Crystal record: Co3Ir3Ni2Si4 (I-42m)

Co3Ir3Ni2Si4 was derived from Ir3NiSi2 (P-4m2) by replacing 50% of the Ir by Co in an ordered pattern.

Method
The geometry is from r2SCAN (our DFT code, 500 eV cutoff) under symmetry constraints. Values from the hybrid HSE06 (our DFT code) and PBEsol (our DFT code) follow a separate relaxation.

Computing times, on virtual CPUs of a shared AMD EPYC server
Method | k-points | One run
r2SCAN (our DFT code) | 6×6×6 | 69 s on 1 CPU
r2SCAN (VASP) | 6×6×6 | not given
PBEsol (our DFT code) | 6×6×6 | 38 s on 1 CPU
r2SCAN+rVV10 (our DFT code) | 6×6×6 | 60 s on 1 CPU
HSE06 (our DFT code) | 6×6×6 | 94 s on 8 CPUs
HSEsol (our DFT code) | 6×6×6 | 85 s on 6 CPUs
One run is the wall time to compute the 12-atom cell from scratch, at fixed geometry with those k-points, plus any analysis of its bands, orbitals and charges, which differs between methods.

The properties listed below are for a state with no moment on Co or Ni. HSE06 tends to make a metal's bands too wide and its moments too large, so a GGA is often nearer to measurement. The density of states is a broadened average over interpolated bands, and can be 20% or more from the value at the Fermi level itself.

Structure
data_Co3Ir3Ni2Si4
_symmetry_space_group_name_H-M 'I-42m'
_symmetry_Int_Tables_number 121
_cell_length_a 5.426
_cell_length_b 5.426
_cell_length_c 10.713
_cell_angle_alpha 90
_cell_angle_beta 90
_cell_angle_gamma 90
loop_
_atom_site_label
_atom_site_fract_x
_atom_site_fract_y
_atom_site_fract_z
Si1 0.2544 0.2544 0.3705
Ni1 0 0 0.249
Co1 0 0.5 0.25
Ir1 0 0.5 0
Co2 0 0 0
Ir2 0 0 0.5

Properties
Property | r2SCAN | HSE06 | PBEsol
Formation energy (eV/atom) | −0.322 | −0.261 | −0.374
Volume per atom (Å³) | 13.14 | 12.99 | 13.03
Bulk modulus (GPa) | n/a | 220 | 220
Density of states within 0.4 eV of E_F (states/eV per atom) | 0.79 | 0.43 | 0.88
Shear modulus (GPa) | n/a | 74 | 67
Debye temperature from elasticity (K) | n/a | 378 | 360

It has no band gap in r2SCAN, and the states at the Fermi level are mainly Co d and Ir d. It has none in HSE06 or HSEsol either.

Stability
At 0 K, r2SCAN finds no imaginary vibration at the zone centre. Its r2SCAN energy of mixing from Ir3NiSi2 and Co3NiSi2 in the P-4m2 structure is +25 meV/atom.